Computed properties of WVSeTe3 (P3m1)

This crystal was modelled from WMoSeTe3 (P3m1; itself made from MoTe2 by substitution) by replacing Mo by V.

The geometry is from rev-vdW-DF2 (VASP, 500 eV cutoff) under symmetry constraints. Single-point runs followed with LDA (GPAW).

Computing times, on virtual CPUs of a shared server
Method | k-points | One run
rev-vdW-DF2 (VASP) | 13×13×3 | not given
LDA (GPAW) | 13×13×3 | 5.1 min on 2 CPUs
One run is the wall time to compute the 6-atom cell from scratch, at fixed geometry with those k-points, plus any analysis of its bands, orbitals and charges, which differs between methods.

The density of states is a broadened average over interpolated bands, and can be 20% or more from the value at the Fermi level itself. The spins were started parallel, and another order may lie lower.

Property | Method and value
Formation energy (eV/atom) | rev-vdW-DF2 gives −0.276
Spin moment per atom (μB) | rev-vdW-DF2 gives 0.13, LDA gives 0.11
Volume per atom (Å³) | rev-vdW-DF2 gives 24.01
Density of states at E_F (states/eV per atom) | rev-vdW-DF2 gives 0.34, LDA gives 0.42

It has no band gap in rev-vdW-DF2.

The crystal is trigonal (P3m1). Its primitive cell in extended XYZ format, in Å:
6
Lattice="-3.4962 0 0 1.7481 -3.0278 0 0 0 13.6096" pbc="T T T"
Se -1.748 -1.009 5.083
V 0 -2.019 3.612
Te 0 -2.019 8.278
Te -1.748 -1.009 1.784
Te 0 -2.019 11.957
W -1.748 -1.009 10.115